Relaxed structures: SnHfSiO6

Hydrostatic pressure was applied to SnHfSiO6. The atoms and the lattice relaxed at each pressure.

SnHfSiO6 (P2), at 1.5 GPa, relaxed in PBEsol:
{"group": "P2", "cell": {"a": 5.533, "b": 6.291, "c": 5.687, "beta": 117.09}, "sites": [["Hf", "1c", 0.5, 0.157, 0], ["O", "2e", 0.1908, 0.3366, 0.8068], ["O", "2e", 0.2303, 0.6846, 0.4068], ["O", "2e", 0.4497, 0.979, 0.2494], ["Si", "1d", 0.5, 0.8303, 0.5], ["Sn", "1b", 0, 0.5122, 0.5]]}

SnHfSiO6 (P2), at 3 GPa, relaxed in PBEsol:
{"group": "P2", "cell": {"a": 5.452, "b": 6.291, "c": 5.667, "beta": 117.49}, "sites": [["Hf", "1c", 0.5, 0.1565, 0], ["O", "2e", 0.1849, 0.3362, 0.8095], ["O", "2e", 0.2255, 0.6853, 0.3993], ["O", "2e", 0.4512, 0.9791, 0.2499], ["Si", "1d", 0.5, 0.8306, 0.5], ["Sn", "1b", 0, 0.5117, 0.5]]}

SnHfSiO6 (P2), at 4.5 GPa, relaxed in PBEsol:
{"group": "P2", "cell": {"a": 5.32, "b": 6.339, "c": 5.632, "beta": 117.82}, "sites": [["Hf", "1c", 0.5, 0.8459, 0], ["O", "2e", 0.1725, 0.3119, 0.389], ["O", "2e", 0.2023, 0.0209, 0.7493], ["O", "2e", 0.3651, 0.666, 0.1893], ["Si", "1b", 0, 0.1678, 0.5], ["Sn", "1d", 0.5, 0.4887, 0.5]]}
